Relaxed structures: Ni3C

In Ni3C, one Ni atom in 24 was replaced by Mn, Pt or Au. All runs used one cell of 32 atoms, in which the atoms and the lattice relaxed.

Mn substituting for Ni in Ni3C (R-3c), 1 in 24, spin-polarized, relaxed in PBEsol:
32
Lattice="0.0027 5.2354 4.2766 -4.5312 2.6161 -4.2776 -4.5326 -2.6201 4.2766" pbc="T T T"
C -4.535 2.617 -4.269
Ni -5.278 1.339 -1.054
Ni -3.043 2.616 -1.076
Ni -5.258 3.898 -1.062
C -6.798 3.926 0.008
Ni -3.79 3.96 1.044
Ni -6.051 0.022 1.076
Ni -1.526 0.026 1.079
Ni -8.283 1.31 1.061
Ni -3.754 1.306 1.053
Ni -6.06 2.583 1.068
Ni -1.545 2.593 1.088
Ni -6.002 5.237 1.093
Ni -3.791 6.513 1.068
C -2.269 -1.307 2.145
C -4.527 2.615 2.129
C -0.004 2.612 2.14
Ni -5.277 -1.293 3.207
Ni -3.055 -0.003 3.206
Ni -5.271 1.277 3.208
Ni -7.528 2.638 3.191
Mn -2.996 2.657 3.207
Ni -5.322 3.934 3.199
Ni -0.778 3.926 3.206
Ni -7.539 5.212 3.213
Ni -3.006 5.213 3.208
C -6.793 1.305 4.269
C -4.532 5.226 4.275
Ni -6.01 2.615 5.336
Ni -3.777 3.882 5.326
Ni -3.788 1.325 5.361
C -6.793 3.921 6.406

Pt substituting for Ni in Ni3C (R-3c), 1 in 24, relaxed in PBEsol:
32
Lattice="0.0059 5.2481 4.2754 -4.5937 2.6521 -4.316 -4.542 -2.6292 4.2754" pbc="T T T"
C -4.593 2.66 -4.308
Ni -5.327 1.345 -1.115
Ni -3.075 2.641 -1.094
Ni -5.296 3.913 -1.103
C -4.584 0.022 -0.022
C -6.807 3.906 0.004
C -2.292 3.948 -0.018
Ni -6.114 0.026 1.033
Ni -8.348 1.315 1.044
Ni -3.799 1.334 1.029
Ni -6.138 2.562 1.038
Ni -1.484 2.607 1.012
Ni -3.85 3.988 1.008
Ni -3.825 6.568 1.038
Ni -1.539 0.017 1.058
Ni -6.047 5.257 1.068
C -6.833 -1.299 2.11
C -9.116 2.638 2.099
C -4.64 2.655 2.073
Ni -5.303 -1.295 3.196
Ni -3.053 -0.025 3.224
Ni -5.328 1.289 3.169
Ni -7.598 2.657 3.192
Pt -2.993 2.707 3.196
Ni -5.39 3.968 3.18
Ni -0.74 3.959 3.19
Ni -7.602 5.255 3.171
Ni -3.034 5.284 3.203
Ni -6.049 2.62 5.334
Ni -3.778 1.322 5.364
Ni -3.834 3.963 5.381
C -2.268 3.934 6.411

Au substituting for Ni in Ni3C (R-3c), 1 in 24, relaxed in PBEsol:
32
Lattice="0.0145 5.2534 4.2654 -4.6292 2.6727 -4.337 -4.5424 -2.6393 4.2654" pbc="T T T"
Ni -5.363 1.346 -1.153
Ni -3.086 2.66 -1.104
Ni -5.326 3.923 -1.122
C -9.166 0.045 -0.06
C -4.611 0.032 -0.046
C -6.818 3.876 0.001
C -2.304 3.957 -0.02
Ni -6.142 0.019 1
Ni -1.545 0.016 1.048
Ni -8.384 1.314 1.026
Ni -3.828 1.353 1.011
Ni -6.191 2.523 1.013
Ni -1.455 2.617 0.985
Ni -3.879 3.99 1
Ni -6.077 5.259 1.025
Ni -3.842 6.592 1.013
C -4.706 2.657 2.024
C -6.85 -1.292 2.086
C -9.139 2.645 2.071
Ni -5.332 1.3 3.146
Ni -5.411 3.973 3.147
Ni -7.625 5.281 3.13
Ni -5.313 -1.302 3.181
Ni -3.05 -0.017 3.217
Ni -7.624 2.652 3.178
Au -2.961 2.773 3.181
Ni -0.701 3.981 3.168
Ni -3.045 5.334 3.194
Ni -6.056 2.62 5.314
Ni -3.756 1.312 5.351
Ni -3.848 3.999 5.377
C -2.264 3.934 6.382
